Relaxed structures: RuRh4Al5

In RuRh4Al5, one Ru atom in 4 was replaced by Pd or Ag. All runs used one cell of 40 atoms, in which the atoms and the lattice relaxed.

RuRh4Al5 (P4/mmm), relaxed in PBEsol:
{"group": "P4/mmm", "cell": {"a": 2.974, "c": 14.84}, "sites": [["Al", "1d", 0.5, 0.5, 0.5], ["Al", "2h", 0.5, 0.5, 0.0962], ["Al", "2h", 0.5, 0.5, 0.2983], ["Rh", "2g", 0, 0, 0.2012], ["Rh", "2g", 0, 0, 0.4003], ["Ru", "1a", 0, 0, 0]]}

RuRh4Al5 (P4/mmm), relaxed in r2SCAN+D3(BJ)-ATM:
{"group": "P4/mmm", "cell": {"a": 2.973, "c": 14.821}, "sites": [["Al", "1d", 0.5, 0.5, 0.5], ["Al", "2h", 0.5, 0.5, 0.0958], ["Al", "2h", 0.5, 0.5, 0.2981], ["Rh", "2g", 0, 0, 0.2011], ["Rh", "2g", 0, 0, 0.4003], ["Ru", "1a", 0, 0, 0]]}

RuRh4Al5 (P4/mmm), relaxed in HSE06:
{"group": "P4/mmm", "cell": {"a": 2.972, "c": 14.806}, "sites": [["Al", "1d", 0.5, 0.5, 0.5], ["Al", "2h", 0.5, 0.5, 0.0947], ["Al", "2h", 0.5, 0.5, 0.2975], ["Rh", "2g", 0, 0, 0.2012], ["Rh", "2g", 0, 0, 0.4003], ["Ru", "1a", 0, 0, 0]]}

RuRh4Al5 (P4/mmm), relaxed in HSE03:
{"group": "P4/mmm", "cell": {"a": 2.974, "c": 14.815}, "sites": [["Al", "1d", 0.5, 0.5, 0.5], ["Al", "2h", 0.5, 0.5, 0.0948], ["Al", "2h", 0.5, 0.5, 0.2976], ["Rh", "2g", 0, 0, 0.2012], ["Rh", "2g", 0, 0, 0.4003], ["Ru", "1a", 0, 0, 0]]}

Pd substituting for Ru in RuRh4Al5 (P4/mmm), 1 in 4, relaxed in r2SCAN:
{"group": "I4/mmm", "cell": {"a": 5.961, "c": 29.778}, "sites": [["Al", "8f", 0.25, 0.25, 0.25], ["Al", "16m", 0.2444, 0.2444, 0.4509], ["Al", "16m", 0.2491, 0.2491, 0.1497], ["Pd", "2a", 0, 0, 0], ["Rh", "4e", 0, 0, 0.0996], ["Rh", "4e", 0, 0, 0.2002], ["Rh", "4e", 0, 0, 0.2998], ["Rh", "4e", 0, 0, 0.3984], ["Rh", "8g", 0, 0.5, 0.1005], ["Rh", "8g", 0, 0.5, 0.2001], ["Ru", "2b", 0, 0, 0.5], ["Ru", "4c", 0, 0.5, 0]]}

Pd substituting for Ru in RuRh4Al5 (P4/mmm), 1 in 4, relaxed in PBEsol:
{"group": "I4/mmm", "cell": {"a": 5.95, "c": 29.722}, "sites": [["Al", "8f", 0.25, 0.25, 0.25], ["Al", "16m", 0.2446, 0.2446, 0.4509], ["Al", "16m", 0.2492, 0.2492, 0.1497], ["Pd", "2a", 0, 0, 0], ["Rh", "4e", 0, 0, 0.0995], ["Rh", "4e", 0, 0, 0.2002], ["Rh", "4e", 0, 0, 0.2997], ["Rh", "4e", 0, 0, 0.3984], ["Rh", "8g", 0, 0.5, 0.1005], ["Rh", "8g", 0, 0.5, 0.2001], ["Ru", "2b", 0, 0, 0.5], ["Ru", "4c", 0, 0.5, 0]]}

Pd substituting for Ru in RuRh4Al5 (P4/mmm), 1 in 4, relaxed in r2SCAN+D3(BJ)-ATM:
{"group": "I4/mmm", "cell": {"a": 5.945, "c": 29.701}, "sites": [["Al", "8f", 0.25, 0.25, 0.25], ["Al", "16m", 0.2445, 0.2445, 0.4509], ["Al", "16m", 0.2492, 0.2492, 0.1497], ["Pd", "2a", 0, 0, 0], ["Rh", "4e", 0, 0, 0.0995], ["Rh", "4e", 0, 0, 0.2002], ["Rh", "4e", 0, 0, 0.2998], ["Rh", "4e", 0, 0, 0.3984], ["Rh", "8g", 0, 0.5, 0.1005], ["Rh", "8g", 0, 0.5, 0.2001], ["Ru", "2b", 0, 0, 0.5], ["Ru", "4c", 0, 0.5, 0]]}

Pd substituting for Ru in RuRh4Al5 (P4/mmm), 1 in 4, relaxed in HSE06:
{"group": "I4/mmm", "cell": {"a": 5.941, "c": 29.695}, "sites": [["Al", "8f", 0.25, 0.25, 0.25], ["Al", "16m", 0.2439, 0.2439, 0.4511], ["Al", "16m", 0.2492, 0.2492, 0.1495], ["Pd", "2a", 0, 0, 0], ["Rh", "4e", 0, 0, 0.0997], ["Rh", "4e", 0, 0, 0.2002], ["Rh", "4e", 0, 0, 0.2998], ["Rh", "4e", 0, 0, 0.3984], ["Rh", "8g", 0, 0.5, 0.1006], ["Rh", "8g", 0, 0.5, 0.2001], ["Ru", "2b", 0, 0, 0.5], ["Ru", "4c", 0, 0.5, 0]]}

Pd substituting for Ru in RuRh4Al5 (P4/mmm), 1 in 4, relaxed in HSE03:
{"group": "I4/mmm", "cell": {"a": 5.946, "c": 29.711}, "sites": [["Al", "8f", 0.25, 0.25, 0.25], ["Al", "16m", 0.244, 0.244, 0.451], ["Al", "16m", 0.2491, 0.2491, 0.1496], ["Pd", "2a", 0, 0, 0], ["Rh", "4e", 0, 0, 0.0997], ["Rh", "4e", 0, 0, 0.2003], ["Rh", "4e", 0, 0, 0.2998], ["Rh", "4e", 0, 0, 0.3984], ["Rh", "8g", 0, 0.5, 0.1006], ["Rh", "8g", 0, 0.5, 0.2001], ["Ru", "2b", 0, 0, 0.5], ["Ru", "4c", 0, 0.5, 0]]}

Ag substituting for Ru in RuRh4Al5 (P4/mmm), 1 in 4, relaxed in r2SCAN:
{"group": "I4/mmm", "cell": {"a": 5.974, "c": 29.816}, "sites": [["Ag", "2a", 0, 0, 0], ["Al", "8f", 0.25, 0.25, 0.25], ["Al", "16m", 0.2407, 0.2407, 0.45], ["Al", "16m", 0.2485, 0.2485, 0.15], ["Rh", "4e", 0, 0, 0.0993], ["Rh", "4e", 0, 0, 0.2004], ["Rh", "4e", 0, 0, 0.2996], ["Rh", "4e", 0, 0, 0.3977], ["Rh", "8g", 0, 0.5, 0.1006], ["Rh", "8g", 0, 0.5, 0.2001], ["Ru", "2b", 0, 0, 0.5], ["Ru", "4c", 0, 0.5, 0]]}

Ag substituting for Ru in RuRh4Al5 (P4/mmm), 1 in 4, relaxed in PBEsol:
{"group": "I4/mmm", "cell": {"a": 5.961, "c": 29.759}, "sites": [["Ag", "2a", 0, 0, 0], ["Al", "8f", 0.25, 0.25, 0.25], ["Al", "16m", 0.241, 0.241, 0.4499], ["Al", "16m", 0.2485, 0.2485, 0.15], ["Rh", "4e", 0, 0, 0.0992], ["Rh", "4e", 0, 0, 0.2004], ["Rh", "4e", 0, 0, 0.2996], ["Rh", "4e", 0, 0, 0.3976], ["Rh", "8g", 0, 0.5, 0.1006], ["Rh", "8g", 0, 0.5, 0.2001], ["Ru", "2b", 0, 0, 0.5], ["Ru", "4c", 0, 0.5, 0]]}

Ag substituting for Ru in RuRh4Al5 (P4/mmm), 1 in 4, relaxed in r2SCAN+D3(BJ)-ATM:
{"group": "I4/mmm", "cell": {"a": 5.958, "c": 29.737}, "sites": [["Ag", "2a", 0, 0, 0], ["Al", "8f", 0.25, 0.25, 0.25], ["Al", "16m", 0.2408, 0.2408, 0.45], ["Al", "16m", 0.2485, 0.2485, 0.15], ["Rh", "4e", 0, 0, 0.0993], ["Rh", "4e", 0, 0, 0.2004], ["Rh", "4e", 0, 0, 0.2996], ["Rh", "4e", 0, 0, 0.3977], ["Rh", "8g", 0, 0.5, 0.1006], ["Rh", "8g", 0, 0.5, 0.2001], ["Ru", "2b", 0, 0, 0.5], ["Ru", "4c", 0, 0.5, 0]]}

Ag substituting for Ru in RuRh4Al5 (P4/mmm), 1 in 4, relaxed in HSE06:
{"group": "I4/mmm", "cell": {"a": 5.956, "c": 29.728}, "sites": [["Ag", "2a", 0, 0, 0], ["Al", "8f", 0.25, 0.25, 0.25], ["Al", "16m", 0.24, 0.24, 0.45], ["Al", "16m", 0.2485, 0.2485, 0.15], ["Rh", "4e", 0, 0, 0.0994], ["Rh", "4e", 0, 0, 0.2004], ["Rh", "4e", 0, 0, 0.2996], ["Rh", "4e", 0, 0, 0.3977], ["Rh", "8g", 0, 0.5, 0.1007], ["Rh", "8g", 0, 0.5, 0.2002], ["Ru", "2b", 0, 0, 0.5], ["Ru", "4c", 0, 0.5, 0]]}

Ag substituting for Ru in RuRh4Al5 (P4/mmm), 1 in 4, relaxed in HSE03:
{"group": "I4/mmm", "cell": {"a": 5.96, "c": 29.749}, "sites": [["Ag", "2a", 0, 0, 0], ["Al", "8f", 0.25, 0.25, 0.25], ["Al", "16m", 0.2401, 0.2401, 0.45], ["Al", "16m", 0.2485, 0.2485, 0.15], ["Rh", "4e", 0, 0, 0.0994], ["Rh", "4e", 0, 0, 0.2004], ["Rh", "4e", 0, 0, 0.2996], ["Rh", "4e", 0, 0, 0.3976], ["Rh", "8g", 0, 0.5, 0.1007], ["Rh", "8g", 0, 0.5, 0.2002], ["Ru", "2b", 0, 0, 0.5], ["Ru", "4c", 0, 0.5, 0]]}
